CsRb3H4 (Pm-3m)

CsRb3H4 was modelled from CsH (Fm-3m) by replacing 75% of the Cs by Rb in an ordered pattern.

How was it computed?
We optimised the atoms and lattice with plane-wave PBEsol in VASP, keeping the symmetry. We then ran the hybrid PBE0 (PySCF) and PBE (Quantum ESPRESSO) on the result. For comparison we relaxed it with the machine-learned potential SevenNet-0+D3(BJ).

Computing times, on virtual CPUs of a shared server
Method | k-points | One run
PBEsol (VASP) | 4×4×4 | not given
PBE (Quantum ESPRESSO) | 4×4×4 | 80 s on 1 CPU
PBE0 (PySCF) | 2×2×2 | not given
SevenNet-0+D3(BJ) | n/a | under 1 s on 1 CPU
One run is the wall time to compute the 8-atom cell from scratch, at fixed geometry with those k-points, plus any analysis of its bands, orbitals and charges, which differs between methods.

Where are the atoms?
The crystal is cubic (Pm-3m). Its primitive cell in POSCAR format:
CsRb3H4
1.0
0 -6.032 0
0 0 6.032
-6.032 0 0
H Rb Cs
4 3 1
Direct
0.5 0.5 0.5
0.5 0 0
0 0.5 0
0 0 0.5
0 0 0
0 0.5 0.5
0.5 0 0.5
0.5 0.5 0

Cs has 6 H at 3.02 Å; Rb has 6 H at 3.02 Å.

What does the calculation predict?
Property | Method and value
Band gap (eV) | PBEsol gives 2.24, PBE0 gives 3.66, PBE gives 2.45
Formation energy (eV/atom) | PBEsol gives −0.182, SevenNet-0+D3(BJ) gives −0.256
Volume per atom (Å³) | PBEsol gives 27.43, SevenNet-0+D3(BJ) gives 28.21
Mean static permittivity | PBEsol gives 9.8
Bulk modulus (GPa) | PBEsol gives 12, SevenNet-0+D3(BJ) gives 15
Harmonic-mean electron mass (m_e) | PBEsol gives 0.467, PBE gives 0.482
Harmonic-mean hole mass (m_e) | PBEsol gives 0.72, PBE gives 0.77

In PBEsol the gap is direct in this ordered cell; the valence edge is mainly H s; the conduction edge is mainly Rb s, Rb d and Cs d.

What is known of its stability?
At 0 K, PBEsol finds no imaginary vibration at the zone centre. Its PBEsol energy of mixing from CsH and RbH in the Fm-3m structure is +9 meV/atom.